Relaxed structures: Sc2ZnAl2

Films of Sc2ZnAl2 with (100) faces were cut to different thicknesses. Each has the bulk's composition, and bare surfaces. Indices refer to the conventional cell of the ordered crystal (P4/mbm). The in-plane lattice was held at the bulk's, and all atoms relaxed.

Sc2ZnAl2 (P4/mbm), relaxed in PBEsol:
{"group": "P4/mbm", "cell": {"a": 6.535, "c": 4.369}, "sites": [["Al", "4h", 0.1387, 0.3613, 0.5], ["Sc", "4g", 0.1666, 0.6666, 0], ["Zn", "2b", 0, 0, 0.5]]}

The (100) surface of Sc2ZnAl2 (P4/mbm), 6.5 Å film, relaxed in r2SCAN:
10
Lattice="6.5698 0 0 0 4.4064 0 0 0 18.4441" pbc="T T F"
Al 0.98 2.203 6.547
Sc 5.165 0 6.691
Zn 3.304 2.203 7.618
Al 5.723 2.203 8.422
Sc 1.253 0 8.521
Sc 4.538 0 9.923
Al 2.438 2.203 10.022
Zn 0.019 2.203 10.826
Sc 1.88 0 11.753
Al 4.265 2.203 11.897

The (100) surface of Sc2ZnAl2 (P4/mbm), 6.5 Å film, relaxed in PBEsol:
10
Lattice="6.5351 0 0 0 4.3686 0 0 0 18.4441" pbc="T T F"
Al 0.971 2.184 6.552
Sc 5.133 0 6.714
Zn 3.294 2.184 7.613
Al 5.696 2.184 8.443
Sc 1.244 0 8.524
Sc 4.511 0 9.92
Al 2.429 2.184 10.001
Zn 0.027 2.184 10.831
Sc 1.865 0 11.73
Al 4.239 2.184 11.892

The (100) surface of Sc2ZnAl2 (P4/mbm), 9.8 Å film, relaxed in r2SCAN:
15
Lattice="6.5698 0 0 0 4.4064 0 0 0 21.7115" pbc="T T F"
Al 1.028 2.203 6.455
Sc 5.261 0 6.633
Zn 3.378 2.203 7.607
Sc 1.319 0 8.401
Al 5.843 2.203 8.412
Sc 4.51 0 9.811
Al 2.353 2.203 9.948
Zn 0 2.203 10.856
Al 4.217 2.203 11.764
Sc 2.06 0 11.901
Sc 5.25 0 13.311
Al 0.727 2.203 13.299
Zn 3.192 2.203 14.104
Sc 1.309 0 15.078
Al 5.541 2.203 15.256

The (100) surface of Sc2ZnAl2 (P4/mbm), 9.8 Å film, relaxed in PBEsol:
15
Lattice="6.5351 0 0 0 4.3686 0 0 0 21.7115" pbc="T T F"
Al 1.015 2.184 6.484
Sc 5.212 0 6.664
Zn 3.354 2.184 7.614
Sc 1.283 0 8.438
Al 5.793 2.184 8.433
Sc 4.484 0 9.824
Al 2.345 2.184 9.947
Zn 0 2.184 10.856
Al 4.19 2.184 11.765
Sc 2.051 0 11.887
Sc 5.252 0 13.273
Al 0.743 2.184 13.279
Zn 3.181 2.184 14.098
Sc 1.324 0 15.048
Al 5.52 2.184 15.228

The (100) surface of Sc2ZnAl2 (P4/mbm), 13.1 Å film, relaxed in r2SCAN:
20
Lattice="6.5698 0 0 0 4.4064 0 0 0 24.9788" pbc="T T F"
Al 0.995 2.203 6.403
Sc 5.236 0 6.611
Zn 3.371 2.203 7.583
Sc 1.333 0 8.298
Al 5.851 2.203 8.392
Sc 4.458 0 9.755
Al 2.265 2.203 9.887
Zn 6.489 2.203 10.874
Al 4.094 2.203 11.733
Sc 2.043 0 11.84
Sc 5.327 0 13.139
Al 0.809 2.203 13.246
Zn 3.204 2.203 14.105
Al 5.55 2.203 15.092
Sc 1.173 0 15.224
Al 2.566 2.203 16.587
Sc 4.618 0 16.681
Zn 0.086 2.203 17.396
Sc 1.951 0 18.367
Al 4.28 2.203 18.576

The (100) surface of Sc2ZnAl2 (P4/mbm), 13.1 Å film, relaxed in PBEsol:
20
Lattice="6.5351 0 0 0 4.3686 0 0 0 24.9788" pbc="T T F"
Al 0.991 2.184 6.44
Sc 5.191 0 6.65
Zn 3.348 2.184 7.6
Sc 1.297 0 8.351
Al 5.804 2.184 8.418
Sc 4.44 0 9.776
Al 2.27 2.184 9.9
Zn 6.469 2.184 10.877
Al 4.087 2.184 11.74
Sc 2.045 0 11.845
Sc 5.313 0 13.134
Al 0.82 2.184 13.239
Zn 3.201 2.184 14.102
Al 5.538 2.184 15.078
Sc 1.172 0 15.203
Sc 4.565 0 16.628
Al 2.536 2.184 16.56
Zn 0.081 2.184 17.379
Sc 1.924 0 18.329
Al 4.258 2.184 18.539
